Relaxed structures: Tl3NbS2Se2

One point defect at a time was put into Tl3NbS2Se2: S vacancy; S-on-Tl antisite (6-fold site). The perfect cell has 32 atoms. Its lattice was held, and the atoms relaxed.

Tl3NbS2Se2 (Fmm2), relaxed in PBE (GPAW):
{"group": "Fmm2", "cell": {"a": 10.804, "b": 11.555, "c": 7.955}, "sites": [["Nb", "4a", 0, 0, 0.0106], ["S", "8d", 0.1693, 0, 0.8409], ["Se", "8c", 0, 0.1749, 0.1805], ["Tl", "4a", 0, 0, 0.5228], ["Tl", "8b", 0.25, 0.25, 0.4619]]}

A neutral S vacancy in Tl3NbS2Se2 (Fmm2), 32-atom cell, spin-polarized, relaxed in PBE (GPAW):
31
Lattice="10.8037 0 0 5.4019 5.7777 -7.9553 -5.4019 5.7777 7.9553" pbc="T T T"
Nb 5.408 5.778 -7.845
Tl 10.713 5.778 -7.79
S 12.548 5.778 -5.279
S 8.871 5.778 -5.217
Nb 10.738 5.778 -3.914
Tl 5.455 5.778 -3.76
Se 5.464 2.08 -2.457
Se 10.76 3.762 -2.546
Se 10.76 7.793 -2.546
Se 5.464 9.475 -2.457
S 3.529 5.778 -1.228
S 7.21 5.778 -1.169
Tl 2.78 2.833 -0.379
Tl 2.78 8.722 -0.379
Tl 8.004 2.887 -0.315
Tl 8.004 8.668 -0.315
Tl 0.249 5.778 -0.13
Nb 5.351 5.778 0.144
Se 0.023 2.019 1.461
Se 5.329 3.776 1.514
Se 5.329 7.779 1.514
Se 0.023 9.537 1.461
S -1.71 5.778 2.646
Tl 2.655 2.923 3.599
Tl 8.217 2.886 3.619
Tl 2.655 8.633 3.599
Tl 8.217 8.669 3.619
Nb -0.067 5.778 4.183
Tl 5.456 5.778 4.257
S -3.573 5.778 6.691
S 3.585 5.778 6.705

A neutral S-on-Tl antisite (6-fold site) in Tl3NbS2Se2 (Fmm2), 32-atom cell, spin-polarized, relaxed in PBE (GPAW):
32
Lattice="10.8037 0 0 5.4019 5.7777 -7.9553 -5.4019 5.7777 7.9553" pbc="T T T"
S 12.634 5.839 -5.331
S 8.96 5.82 -5.234
Nb 10.834 5.806 -3.947
Tl 5.463 5.589 -3.56
Se 10.857 3.739 -2.669
Se 5.53 2.158 -2.617
Se 5.556 9.648 -2.595
Se 10.778 7.733 -2.466
S 3.609 5.791 -1.273
S 7.277 5.74 -1.246
Tl 7.791 2.915 -0.376
Tl 8.267 8.778 -0.356
Tl 2.714 8.616 -0.276
Tl 5.09 0.204 0.053
Tl 0.259 5.588 0.052
Nb 5.421 5.772 0.094
S 0.957 2.231 0.8
Se 0.137 9.566 1.279
Se 5.453 7.823 1.384
Se 5.484 3.798 1.515
Se -0.92 1.634 1.791
S -1.67 5.846 2.637
S 1.975 5.849 2.666
Tl 2.869 2.987 3.584
Tl 2.834 8.723 3.584
Tl 8.132 8.806 3.717
Tl 8.072 3.282 4.009
Nb 0.144 5.878 3.997
Tl 5.602 5.921 4.049
S -3.34 5.604 6.546
S 3.834 5.771 6.506
Nb -5.188 5.811 7.895
